Relaxed structures: Cu2ZnGeS4

A uniaxial stress strained Cu2ZnGeS4 along [010]. Positive strain is tensile. The atoms and the rest of the lattice relaxed, so that the only stress is the imposed one.

Cu2ZnGeS4 (Pmn21), relaxed in r2SCAN (VASP):
{"group": "Pmn2_1", "cell": {"a": 7.416, "b": 6.478, "c": 6.169}, "sites": [["Cu", "4b", 0.2492, 0.8288, 0.9964], ["Ge", "2a", 0, 0.3325, 0.0045], ["S", "2a", 0, 0.3221, 0.6399], ["S", "2a", 0, 0.6585, 0.125], ["S", "4b", 0.2439, 0.1616, 0.1279], ["Zn", "2a", 0, 0.6568, 0.5054]]}

Cu2ZnGeS4 (Pmn21), -1.6% uniaxial strain along [010], relaxed in r2SCAN (VASP):
{"group": "Pmn2_1", "cell": {"a": 7.464, "b": 6.375, "c": 6.186}, "sites": [["Cu", "4b", 0.2498, 0.8278, 0.9958], ["Ge", "2a", 0, 0.3331, 0.0042], ["S", "2a", 0, 0.3197, 0.6408], ["S", "2a", 0, 0.6629, 0.125], ["S", "4b", 0.2435, 0.1637, 0.1291], ["Zn", "2a", 0, 0.6577, 0.5037]]}

Cu2ZnGeS4 (Pmn21), -1.6% uniaxial strain along [010], relaxed in PBEsol (GPAW):
{"group": "Pmn2_1", "cell": {"a": 7.445, "b": 6.343, "c": 6.16}, "sites": [["Cu", "4b", 0.2497, 0.8284, 0.9963], ["Ge", "2a", 0, 0.334, 0.0043], ["S", "2a", 0, 0.3186, 0.6373], ["S", "2a", 0, 0.6674, 0.1256], ["S", "4b", 0.2456, 0.1627, 0.1302], ["Zn", "2a", 0, 0.6572, 0.5032]]}

Cu2ZnGeS4 (Pmn21), -0.8% uniaxial strain along [010], relaxed in r2SCAN (VASP):
{"group": "Pmn2_1", "cell": {"a": 7.44, "b": 6.427, "c": 6.177}, "sites": [["Cu", "4b", 0.2495, 0.8281, 0.9961], ["Ge", "2a", 0, 0.3327, 0.0043], ["S", "2a", 0, 0.3212, 0.6403], ["S", "2a", 0, 0.6606, 0.125], ["S", "4b", 0.2437, 0.1625, 0.1285], ["Zn", "2a", 0, 0.6575, 0.5046]]}

Cu2ZnGeS4 (Pmn21), -0.8% uniaxial strain along [010], relaxed in PBEsol (GPAW):
{"group": "Pmn2_1", "cell": {"a": 7.419, "b": 6.394, "c": 6.152}, "sites": [["Cu", "4b", 0.2494, 0.8289, 0.9966], ["Ge", "2a", 0, 0.3336, 0.0045], ["S", "2a", 0, 0.32, 0.6368], ["S", "2a", 0, 0.6652, 0.1255], ["S", "4b", 0.2457, 0.1615, 0.1297], ["Zn", "2a", 0, 0.657, 0.5039]]}

Cu2ZnGeS4 (Pmn21), +0.8% uniaxial strain along [010], relaxed in r2SCAN (VASP):
{"group": "Pmn2_1", "cell": {"a": 7.392, "b": 6.531, "c": 6.161}, "sites": [["Cu", "4b", 0.249, 0.8303, 0.997], ["Ge", "2a", 0, 0.3325, 0.0045], ["S", "2a", 0, 0.3231, 0.6394], ["S", "2a", 0, 0.6567, 0.1246], ["S", "4b", 0.2441, 0.1612, 0.1276], ["Zn", "2a", 0, 0.656, 0.5055]]}

Cu2ZnGeS4 (Pmn21), +0.8% uniaxial strain along [010], relaxed in PBEsol (GPAW):
{"group": "Pmn2_1", "cell": {"a": 7.368, "b": 6.498, "c": 6.134}, "sites": [["Cu", "4b", 0.2487, 0.83, 0.9974], ["Ge", "2a", 0, 0.3329, 0.0048], ["S", "2a", 0, 0.3227, 0.6359], ["S", "2a", 0, 0.6608, 0.1253], ["S", "4b", 0.2461, 0.1592, 0.1288], ["Zn", "2a", 0, 0.6565, 0.5053]]}

Cu2ZnGeS4 (Pmn21), +1.6% uniaxial strain along [010], relaxed in r2SCAN (VASP):
{"group": "Pmn2_1", "cell": {"a": 7.369, "b": 6.583, "c": 6.151}, "sites": [["Cu", "4b", 0.2487, 0.8308, 0.9974], ["Ge", "2a", 0, 0.3322, 0.0046], ["S", "2a", 0, 0.3245, 0.6389], ["S", "2a", 0, 0.6547, 0.1246], ["S", "4b", 0.2443, 0.1603, 0.1271], ["Zn", "2a", 0, 0.656, 0.5062]]}

Cu2ZnGeS4 (Pmn21), +1.6% uniaxial strain along [010], relaxed in PBEsol (GPAW):
{"group": "Pmn2_1", "cell": {"a": 7.344, "b": 6.549, "c": 6.125}, "sites": [["Cu", "4b", 0.2484, 0.8304, 0.9977], ["Ge", "2a", 0, 0.3325, 0.0049], ["S", "2a", 0, 0.324, 0.6354], ["S", "2a", 0, 0.6587, 0.1252], ["S", "4b", 0.2463, 0.1582, 0.1283], ["Zn", "2a", 0, 0.6563, 0.5059]]}

Cu2ZnGeS4 (Pmn21), +1.6% uniaxial strain along [010], other dimensions held, relaxed in r2SCAN (VASP):
{"group": "Pmn2_1", "cell": {"a": 7.417, "b": 6.583, "c": 6.169}, "sites": [["Cu", "4b", 0.249, 0.8302, 0.9977], ["Ge", "2a", 0, 0.3323, 0.0045], ["S", "2a", 0, 0.3242, 0.639], ["S", "2a", 0, 0.6554, 0.1242], ["S", "4b", 0.2438, 0.1609, 0.1271], ["Zn", "2a", 0, 0.6567, 0.506]]}

Cu2ZnGeS4 (Pmn21), +1.6% uniaxial strain along [010], other dimensions held, relaxed in PBEsol (GPAW):
{"group": "Pmn2_1", "cell": {"a": 7.393, "b": 6.549, "c": 6.143}, "sites": [["Cu", "4b", 0.2487, 0.8302, 0.998], ["Ge", "2a", 0, 0.3327, 0.0049], ["S", "2a", 0, 0.3233, 0.6355], ["S", "2a", 0, 0.6596, 0.1248], ["S", "4b", 0.2459, 0.159, 0.1283], ["Zn", "2a", 0, 0.6564, 0.5056]]}
